Relaxed structures: Si3N4

Hydrostatic pressure was applied to Si3N4. The atoms and the lattice relaxed at each pressure.

Si3N4 (I-43d), at 2 GPa, relaxed in PBEsol (Quantum ESPRESSO):
{"group": "I-43d", "cell": {"a": 6.441}, "sites": [["N", "16c", 0.0305, 0.0305, 0.0305], ["Si", "12b", 0, 0.25, 0.875]]}

Si3N4 (I-43d), at 6 GPa, relaxed in PBEsol (Quantum ESPRESSO):
{"group": "I-43d", "cell": {"a": 6.41}, "sites": [["N", "16c", 0.0298, 0.0298, 0.0298], ["Si", "12b", 0, 0.25, 0.875]]}
